Relaxed structures: MgYIr4

In MgYIr4, every Y atom was replaced by Sc or Er. Each began in the structure of MgYIr4, and the atoms and the lattice relaxed within its symmetry.

MgYIr4 (F-43m), relaxed in PBEsol (our DFT code):
{"group": "F-43m", "cell": {"a": 7.401}, "sites": [["Ir", "16e", 0.1247, 0.1247, 0.6247], ["Mg", "4c", 0.25, 0.25, 0.25], ["Y", "4a", 0, 0, 0]]}

MgYIr4 (F-43m), relaxed in AM05+U (VASP):
{"group": "F-43m", "cell": {"a": 7.392}, "sites": [["Ir", "16e", 0.1247, 0.1247, 0.6247], ["Mg", "4c", 0.25, 0.25, 0.25], ["Y", "4a", 0, 0, 0]]}

MgYIr4 (F-43m), relaxed in SCAN+rVV10 (VASP):
{"group": "F-43m", "cell": {"a": 7.325}, "sites": [["Ir", "16e", 0.1246, 0.1246, 0.6246], ["Mg", "4c", 0.25, 0.25, 0.25], ["Y", "4a", 0, 0, 0]]}

MgYIr4 (F-43m), relaxed in HSE06 (our DFT code):
{"group": "F-43m", "cell": {"a": 7.412}, "sites": [["Ir", "16e", 0.1246, 0.1246, 0.6246], ["Mg", "4c", 0.25, 0.25, 0.25], ["Y", "4a", 0, 0, 0]]}

MgYIr4 (F-43m), relaxed in HSE12s (our DFT code):
{"group": "F-43m", "cell": {"a": 7.396}, "sites": [["Ir", "16e", 0.1246, 0.1246, 0.6246], ["Mg", "4c", 0.25, 0.25, 0.25], ["Y", "4a", 0, 0, 0]]}

MgScIr4 (F-43m), relaxed in AM05+U (VASP):
{"group": "F-43m", "cell": {"a": 7.301}, "sites": [["Ir", "16e", 0.1249, 0.1249, 0.6249], ["Mg", "4c", 0.25, 0.25, 0.25], ["Sc", "4a", 0, 0, 0]]}

MgScIr4 (F-43m), relaxed in SCAN+rVV10 (VASP):
{"group": "F-43m", "cell": {"a": 7.228}, "sites": [["Ir", "16e", 0.1248, 0.1248, 0.6248], ["Mg", "4c", 0.25, 0.25, 0.25], ["Sc", "4a", 0, 0, 0]]}

MgScIr4 (F-43m), relaxed in HSE06 (our DFT code):
{"group": "F-43m", "cell": {"a": 7.316}, "sites": [["Ir", "16e", 0.1248, 0.1248, 0.6248], ["Mg", "4c", 0.25, 0.25, 0.25], ["Sc", "4a", 0, 0, 0]]}

MgScIr4 (F-43m), relaxed in HSE12s (our DFT code):
{"group": "F-43m", "cell": {"a": 7.3}, "sites": [["Ir", "16e", 0.1248, 0.1248, 0.6248], ["Mg", "4c", 0.25, 0.25, 0.25], ["Sc", "4a", 0, 0, 0]]}

MgScIr4 (F-43m), relaxed in optB88-vdW (CP2K):
{"group": "F-43m", "cell": {"a": 7.383}, "sites": [["Ir", "16e", 0.1249, 0.1249, 0.6249], ["Mg", "4c", 0.25, 0.25, 0.25], ["Sc", "4a", 0, 0, 0]]}

MgScIr4 (F-43m), relaxed in LDA (SIESTA):
{"group": "F-43m", "cell": {"a": 7.253}, "sites": [["Ir", "16e", 0.1249, 0.1249, 0.6249], ["Mg", "4c", 0.25, 0.25, 0.25], ["Sc", "4a", 0, 0, 0]]}

MgErIr4 (F-43m), spin-polarized, relaxed in AM05+U (VASP):
{"group": "F-43m", "cell": {"a": 7.377}, "sites": [["Er", "4a", 0, 0, 0], ["Ir", "16e", 0.1248, 0.1248, 0.6248], ["Mg", "4c", 0.25, 0.25, 0.25]]}

MgErIr4 (F-43m), spin-polarized, relaxed in SCAN+rVV10 (VASP):
{"group": "F-43m", "cell": {"a": 7.297}, "sites": [["Er", "4a", 0, 0, 0], ["Ir", "16e", 0.1247, 0.1247, 0.6247], ["Mg", "4c", 0.25, 0.25, 0.25]]}

MgErIr4 (F-43m), spin-polarized, relaxed in r2SCAN (VASP):
{"group": "F-43m", "cell": {"a": 7.424}, "sites": [["Er", "4a", 0, 0, 0], ["Ir", "16e", 0.1247, 0.1247, 0.6247], ["Mg", "4c", 0.25, 0.25, 0.25]]}

MgErIr4 (F-43m), spin-polarized, relaxed in HSE06 (our DFT code):
{"group": "F-43m", "cell": {"a": 7.398}, "sites": [["Er", "4a", 0, 0, 0], ["Ir", "16e", 0.1247, 0.1247, 0.6247], ["Mg", "4c", 0.25, 0.25, 0.25]]}

MgErIr4 (F-43m), spin-polarized, relaxed in HSE12s (our DFT code):
{"group": "F-43m", "cell": {"a": 7.386}, "sites": [["Er", "4a", 0, 0, 0], ["Ir", "16e", 0.1246, 0.1246, 0.6246], ["Mg", "4c", 0.25, 0.25, 0.25]]}

MgScIr4 (F-43m), held on the lattice of MgYIr4, relaxed in PBEsol (our DFT code):
{"group": "F-43m", "cell": {"a": 7.401}, "sites": [["Ir", "16e", 0.1249, 0.1249, 0.6249], ["Mg", "4c", 0.25, 0.25, 0.25], ["Sc", "4a", 0, 0, 0]]}

MgScIr4 (F-43m), held on the lattice of MgYIr4, relaxed in AM05+U (VASP):
{"group": "F-43m", "cell": {"a": 7.392}, "sites": [["Ir", "16e", 0.1249, 0.1249, 0.6249], ["Mg", "4c", 0.25, 0.25, 0.25], ["Sc", "4a", 0, 0, 0]]}

MgScIr4 (F-43m), held on the lattice of MgYIr4, relaxed in SCAN+rVV10 (VASP):
{"group": "F-43m", "cell": {"a": 7.325}, "sites": [["Ir", "16e", 0.1248, 0.1248, 0.6248], ["Mg", "4c", 0.25, 0.25, 0.25], ["Sc", "4a", 0, 0, 0]]}

MgScIr4 (F-43m), held on the lattice of MgYIr4, relaxed in r2SCAN (VASP):
{"group": "F-43m", "cell": {"a": 7.444}, "sites": [["Ir", "16e", 0.1248, 0.1248, 0.6248], ["Mg", "4c", 0.25, 0.25, 0.25], ["Sc", "4a", 0, 0, 0]]}

MgScIr4 (F-43m), held on the lattice of MgYIr4, relaxed in HSE06 (our DFT code):
{"group": "F-43m", "cell": {"a": 7.412}, "sites": [["Ir", "16e", 0.1248, 0.1248, 0.6248], ["Mg", "4c", 0.25, 0.25, 0.25], ["Sc", "4a", 0, 0, 0]]}

MgScIr4 (F-43m), held on the lattice of MgYIr4, relaxed in HSE12s (our DFT code):
{"group": "F-43m", "cell": {"a": 7.396}, "sites": [["Ir", "16e", 0.1248, 0.1248, 0.6248], ["Mg", "4c", 0.25, 0.25, 0.25], ["Sc", "4a", 0, 0, 0]]}
